WV3P4 (Pmm2)

WV3P4 was modelled from WMo3P4 (Pmm2; itself made from MoP by substitution) by replacing Mo by V.

How was it computed?
Structure relaxed by PBE in the program GPAW. Relaxed separately: the machine-learned potential PET-MAD-S 1.6.

Computing times, on virtual CPUs of a shared server
Method | k-points | One run
PBE (GPAW) | 12×6×7 | 2.2 min on 4 CPUs
PET-MAD-S 1.6 | n/a | under 1 s on 1 CPU
One run is the wall time to compute the 8-atom cell from scratch, at fixed geometry with those k-points, plus any analysis of its bands, orbitals and charges, which differs between methods.

The density of states is a broadened average over interpolated bands, and can be 20% or more from the value at the Fermi level itself. The formation energy's elemental references include orthorhombic P.

Where are the atoms?
The crystal is orthorhombic (Pmm2). Its primitive cell in extended XYZ format, in Å:
8
Lattice="3.1742 0 0 0 6.3271 0 0 0 5.4947" pbc="T T T"
P 0 1.613 3.691
P 0 4.714 3.691
P 1.587 1.597 0.888
P 1.587 4.73 0.888
V 0 0 5.494
V 0 3.164 0.016
V 1.587 3.164 2.731
W 1.587 0 2.748

What is known of its stability?
At 0 K, PET-MAD-S 1.6 finds no imaginary vibration in a supercell of 32 atoms.

What does the calculation predict?
Property | PBE | PET-MAD-S 1.6
Formation energy (eV/atom) | −0.751 | −0.793
Volume per atom (Å³) | 13.79 | 13.58
Bulk modulus (GPa) | n/a | 178
Density of states at E_F (states/eV per atom) | 0.45 | n/a

It has no band gap in PBE, and the states at the Fermi level are mainly V d.